Relaxed structures: SnO2

Shear strain was applied to SnO2 between [100] and [001]. The strain is the decrease of the right angle between them, in hundredths of a radian. Only the atoms relaxed in the strained cells.

SnO2 (I4/m), +1.12% shear strain between [100] and [001], relaxed in r2SCAN (VASP):
{"group": "P-1", "cell": {"a": 3.197, "b": 7.699, "c": 7.699, "alpha": 87.71, "beta": 78.47, "gamma": 78.47}, "sites": [["O", "2i", 0.0433, 0.2991, 0.6183], ["O", "2i", 0.288, 0.0527, 0.366], ["O", "2i", 0.3401, 0.6184, 0.7011], ["O", "2i", 0.3413, 0.366, 0.9472], ["Sn", "2i", 0.1518, 0.5159, 0.1835], ["Sn", "2i", 0.3336, 0.8165, 0.5159]]}

SnO2 (I4/m), +1.12% shear strain between [100] and [001], relaxed in PBEsol (VASP):
{"group": "P-1", "cell": {"a": 3.202, "b": 7.713, "c": 7.713, "alpha": 87.71, "beta": 78.47, "gamma": 78.47}, "sites": [["O", "2i", 0.0433, 0.2986, 0.6188], ["O", "2i", 0.2884, 0.0531, 0.3648], ["O", "2i", 0.3395, 0.6188, 0.7014], ["O", "2i", 0.3419, 0.3648, 0.9469], ["Sn", "2i", 0.1523, 0.5154, 0.1832], ["Sn", "2i", 0.3337, 0.8168, 0.5155]]}

SnO2 (I4/m), +2.25% shear strain between [100] and [001], relaxed in r2SCAN (VASP):
{"group": "P-1", "cell": {"a": 3.197, "b": 7.687, "c": 7.687, "alpha": 87.89, "beta": 78.91, "gamma": 78.91}, "sites": [["O", "2i", 0.0452, 0.2991, 0.6183], ["O", "2i", 0.2854, 0.0527, 0.3659], ["O", "2i", 0.3391, 0.3659, 0.9472], ["O", "2i", 0.3398, 0.6184, 0.7011], ["Sn", "2i", 0.1534, 0.5159, 0.1835], ["Sn", "2i", 0.3333, 0.8165, 0.516]]}

SnO2 (I4/m), +2.25% shear strain between [100] and [001], relaxed in PBEsol (VASP):
{"group": "P-1", "cell": {"a": 3.202, "b": 7.701, "c": 7.701, "alpha": 87.89, "beta": 78.91, "gamma": 78.91}, "sites": [["O", "2i", 0.0453, 0.2987, 0.6187], ["O", "2i", 0.2859, 0.0529, 0.3647], ["O", "2i", 0.3391, 0.6189, 0.7016], ["O", "2i", 0.3397, 0.3647, 0.9469], ["Sn", "2i", 0.1538, 0.5155, 0.1832], ["Sn", "2i", 0.3333, 0.8168, 0.5156]]}

SnO2 (I4/m), +3.38% shear strain between [100] and [001], relaxed in r2SCAN (VASP):
{"group": "P-1", "cell": {"a": 3.198, "b": 7.675, "c": 7.675, "alpha": 88.07, "beta": 79.35, "gamma": 79.35}, "sites": [["O", "2i", 0.0471, 0.2993, 0.6182], ["O", "2i", 0.2829, 0.0526, 0.3659], ["O", "2i", 0.3369, 0.3659, 0.9472], ["O", "2i", 0.3393, 0.6186, 0.7013], ["Sn", "2i", 0.1549, 0.516, 0.1835], ["Sn", "2i", 0.333, 0.8166, 0.5162]]}

SnO2 (I4/m), +3.38% shear strain between [100] and [001], relaxed in PBEsol (VASP):
{"group": "P-1", "cell": {"a": 3.202, "b": 7.688, "c": 7.688, "alpha": 88.07, "beta": 79.35, "gamma": 79.35}, "sites": [["O", "2i", 0.0473, 0.2989, 0.6185], ["O", "2i", 0.2833, 0.0528, 0.3647], ["O", "2i", 0.3375, 0.3647, 0.947], ["O", "2i", 0.3387, 0.619, 0.7018], ["Sn", "2i", 0.1553, 0.5156, 0.1832], ["Sn", "2i", 0.333, 0.8168, 0.5158]]}
